Bi4Ge3O12 (I4/mmm)

This crystal was modelled from Bi4Ti3O12 (I4/mmm) by replacing Ti by Ge.

How was it computed?
We optimised the atoms and lattice with plane-wave r2SCAN+D3(BJ) in VASP, keeping the symmetry. We then ran G0W0@PBEsol (VASP) on the result.

Computing times, on virtual CPUs of a shared AMD EPYC server
Method | k-points | One run
r2SCAN+D3(BJ) (VASP) | 5×5×5 | 3.1 min on 6 CPUs
HSE06+D3(BJ) (VASP) | 3×3×3 | 16 min on 16 CPUs
G0W0@PBEsol (VASP) | 4×4×4 | 73 min on 16 CPUs
One run is the wall time to compute the 19-atom cell from scratch, at fixed geometry with those k-points, plus any analysis of its bands, orbitals and charges, which differs between methods.

A machine-learned potential finds that this structure, once disturbed, distorts and gains at least 15 meV per atom. The G0W0@PBEsol gap is rough, as its basis and k-mesh aren't fully converged. Spin-orbit coupling is left out of the properties listed below, though the crystal holds Bi.

Where are the atoms?
The crystal is tetragonal (I4/mmm). Its primitive cell in fractional coordinates:
a, b, c = 3.698, 3.698, 16.647 Å; α, β, γ = 96.38°, 83.62°, 90°
O 0.5 0 0
O 0 0.5 0
O 0.75 0.75 0.5
O 0.25 0.25 0.5
O 0.0576 0.9424 0.8849
O 0.9424 0.0576 0.1151
O 0.1812 0.8188 0.6377
O 0.8188 0.1812 0.3624
O 0.6139 0.8861 0.7722
O 0.3861 0.1139 0.2278
O 0.1139 0.3861 0.7722
O 0.8861 0.6139 0.2278
Ge 0 0 0
Ge 0.1282 0.8718 0.7437
Ge 0.8718 0.1282 0.2563
Bi 0.2899 0.7101 0.4202
Bi 0.7101 0.2899 0.5798
Bi 0.4355 0.5645 0.1291
Bi 0.5645 0.4355 0.8709

What does the calculation predict?
Band gap (eV): r2SCAN+D3(BJ) gives 1.58, G0W0@PBEsol gives 2.31
Formation energy (eV/atom): r2SCAN+D3(BJ) gives −1.573
Volume per atom (Å³): r2SCAN+D3(BJ) gives 11.84
Harmonic-mean electron mass (m_e): r2SCAN+D3(BJ) gives 0.442

In r2SCAN+D3(BJ) the gap is indirect; the valence edge is mainly O p. Rev-vdW-DF2 in the program VASP disagrees on the band gap, giving 0.74 eV.

What is known of its stability?
At 0 K, the machine-learned potential MACE-MPA-0+D3(BJ) finds it unstable, with imaginary vibration at the zone centre (down to 106i cm⁻¹).